Computed properties of Sr2HfPtO6 (Fm-3m)

The starting structure is a calculated one from the Alexandria database (agm002299620).

We optimised the atoms and lattice with plane-wave HSE06 in VASP, keeping the symmetry. We then ran mBJ (VASP) on the result. For comparison we relaxed it with r2SCAN (VASP) and the machine-learned potential MACE-MPA-0.

Computing times, on virtual CPUs of a shared Intel Xeon server
Method | k-points | One run
HSE06 (VASP) | 3×3×3 | 4.2 min on 8 CPUs
r2SCAN (VASP) | 6×6×6 | 2.3 min on 1 CPU
mBJ (VASP) | 6×6×6 | 3.9 min on 1 CPU
mTASK (VASP) | 6×6×6 | 2.2 min on 1 CPU
DD-RSH-CAM (VASP) | 3×3×3 | 7.9 min on 4 CPUs
HSE06+BSE (VASP) | 5×5×5 | 11 min on 16 CPUs
MACE-MPA-0 | n/a | under 1 s on 1 CPU
One run is the wall time to compute the 10-atom cell from scratch, at fixed geometry with those k-points, plus any analysis of its bands, orbitals and charges, which differs between methods. One run of DD-RSH-CAM (VASP) leaves out the run for its permittivity. Semilocal runs correct the energies, forces and stresses of HSE06 (VASP) for a coarse k-mesh, and a single run's time leaves them out. The time of a method with +BSE in its name includes its semilocal bands and screening, but not the run whose gap it borrows.

A machine-learned potential finds that this structure, once disturbed, distorts and gains at least 21 meV per atom. Spin-orbit coupling is left out of the properties listed below, though the crystal holds Pt. Optical values are for the mean permittivity over polarisations, from direct transitions, broadened by 0.1 eV or more, and lack excitons, local fields and phonons. They have a k-mesh of their own (12×12×12), which can leave them a few per cent off. For HSE06 they come from its own bands, often on a coarser mesh. The onset of absorption is not the band gap. In tests on known crystals, it was typically 23% too low in PBEsol and 8% too low in r2SCAN, but 9% too high with the hybrid HSE06. In tests on transparent crystals, the index at 589 nm was typically 11% too high in PBEsol and 6% too high in r2SCAN, and 3 or 4% off with the hybrid HSE06. The HSE06 k-mesh is coarse, which can put its gap about 0.05 eV off.

data_Sr2HfPtO6
_symmetry_space_group_name_H-M 'Fm-3m'
_symmetry_Int_Tables_number 225
_cell_length_a 8.028
_cell_length_b 8.028
_cell_length_c 8.028
_cell_angle_alpha 90
_cell_angle_beta 90
_cell_angle_gamma 90
loop_
_atom_site_label
_atom_site_fract_x
_atom_site_fract_y
_atom_site_fract_z
O1 0 0 0.2471
Sr1 0.25 0.25 0.25
Hf1 0 0 0.5
Pt1 0 0 0

Hf has 6 O at 2.03 Å; Pt has 6 O at 1.98 Å.

Property | HSE06 | r2SCAN | MACE-MPA-0 | mBJ
Band gap (eV) | 3.73 | 2.25 | n/a | 2.76
Formation energy (eV/atom) | −2.581 | −2.750 | −2.605 | n/a
Volume per atom (Å³) | 12.93 | 13.05 | 13.43 | n/a
Onset of strong absorption (10 per μm), in eV | 5.01 | 4.12 | n/a | 4.59
Reflectance at 589 nm (%) | 12.7 | 16.1 | n/a | 13.6
Refractive index at 589 nm | 2.11 | 2.34 | n/a | 2.17

The hybrid DD-RSH-CAM in the program VASP disagrees on the band gap, giving 4.84 eV. Excitons were added by the Bethe-Salpeter equation (HSE06+BSE, in VASP), on r2SCAN bands moved rigidly to the gap of HSE06. In tests, such excitons' binding energies lay 10 to 90% above those of published calculations. The ions are held still. In a polar crystal their screening weakens the real binding, at times severalfold if it is well under 1 eV. In HSE06+BSE, the lowest direct exciton's binding energy is 1.20 eV. The binding energy counts from the smallest direct gap, and that exciton is dark or weak.

At 0 K, MACE-MPA-0 finds it unstable, with imaginary vibration at the zone centre (down to 129i cm⁻¹).